Computed properties of LiAgSb2O4 (Pm)

This crystal was derived from CuBiO2 (P21/m) by replacing Cu by Li, then replacing Bi by Sb, then replacing 50% of the Li by Ag in an ordered pattern.

Method
PBEsol: plane-wave DFT (VASP), gave the structure
HSE06: hybrid DFT (VASP), at the PBEsol geometry
SevenNet-l3i5: machine-learned potential, relaxed for itself

Computing times, on virtual CPUs of a shared Intel Xeon server
Method | k-points | One run
PBEsol (VASP) | 6×6×5 | 2 min on 1 CPU
r2SCAN (VASP) | 6×6×5 | 4.3 min on 2 CPUs
HSE06 (VASP) | 3×4×3 | 3.3 min on 8 CPUs
MN15 (VASP) | 3×4×3 | 15 min on 8 CPUs
HSE06+BSE (VASP) | 7×8×6 | 1.8 h on 16 CPUs
SevenNet-l3i5 | n/a | under 1 s on 1 CPU
One run is the wall time to compute the 8-atom cell from scratch, at fixed geometry with those k-points, plus any analysis of its bands, orbitals and charges, which differs between methods. The time of a method with +BSE in its name includes its semilocal bands and screening, but not the run whose gap it borrows.

An atom moved by 1.0 Å as the cell relaxed, so its bonds may not be those that it was built with. The cell's proportions changed by 26% as it relaxed. Spin-orbit coupling is left out of the properties listed below, though the crystal holds Sb.

Structure
The crystal is monoclinic (Pm). Its primitive cell in fractional coordinates:
a, b, c = 5.79, 4.151, 6.212 Å; α, β, γ = 90°, 125.94°, 90°
O 0.9553 0.75 0.572
O 0.0066 0.25 0.3729
O 0.7216 0.75 0.9997
O 0.2853 0.25 0.9613
Ag 0.4096 0.75 0.1431
Li 0.629 0.25 0.9796
Sb 0.0951 0.75 0.3353
Sb 0.8975 0.25 0.6361

Properties
Property | Method and value
Band gap (eV) | PBEsol gives 2.03, HSE06 gives 3.19
Formation energy (eV/atom) | PBEsol gives −1.254, SevenNet-l3i5 gives −1.188
Volume per atom (Å³) | PBEsol gives 15.11, SevenNet-l3i5 gives 17.39
Mean static permittivity | PBEsol gives 16.2
Bulk modulus (GPa) | PBEsol gives 33, SevenNet-l3i5 gives 19

In PBEsol the gap is indirect; the valence edge is mainly O p and Ag d. MN15 typically makes a semiconductor's gap 1.1 eV too wide. The hybrid MN15 in the program VASP disagrees on the band gap, giving 4.77 eV. Excitons were added by the Bethe-Salpeter equation (HSE06+BSE, in VASP), on r2SCAN bands moved rigidly to the gap of HSE06. In tests, such excitons' binding energies lay 10 to 90% above those of published calculations. The ions are held still. In a polar crystal their screening weakens the real binding, at times severalfold if it is well under 1 eV. The equation's k-mesh and limited bands can put its refractive index 5% off, or 10% near the absorption edge. HSE06's gap is often 1 to 3 eV too narrow in a wide-gap crystal, and about 1 eV in a thin film, which puts the excitons too low by as much, and an index up to 15% too high. In HSE06+BSE, the lowest direct exciton's binding energy is 0.40 eV and the mean refractive index at 589 nm is 2.48. The binding energy counts from the smallest direct gap, and that exciton is dark or weak.

Stability
At 0 K, PBEsol finds no imaginary vibration at the zone centre.